Relaxed structures: KNbO3

Superlattices of KNbO3 and KTaO3 were built with (111) interfaces. Each has n planes of Nb and then n of Ta, and n was varied. Indices refer to the conventional cell of the ordered crystal (Pm-3m). Each stands free: its atoms and lattice relaxed, so the two kinds of layer share one in-plane lattice. The two pure crystals are given unstrained, in the same structure.

K2TaNbO6 (Fm-3m), 1 + 1 superlattice, relaxed in PBE (VASP):
{"group": "Fm-3m", "cell": {"a": 8.054}, "sites": [["K", "8c", 0.25, 0.25, 0.25], ["Nb", "4a", 0, 0, 0], ["O", "24e", 0, 0, 0.2499], ["Ta", "4b", 0, 0, 0.5]]}

K2TaNbO6 (R-3m), 2 + 2 superlattice, relaxed in PBE (VASP):
{"group": "R-3m", "cell": {"a": 5.695, "c": 27.898}, "sites": [["K", "3a", 0, 0, 0], ["K", "3b", 0, 0, 0.5], ["K", "6c", 0, 0, 0.2504], ["Nb", "6c", 0, 0, 0.375], ["O", "9d", 0, 0.5, 0.5], ["O", "9e", 0, 0.5, 0], ["O", "18h", 0, 0.5, 0.25], ["Ta", "6c", 0, 0, 0.125]]}
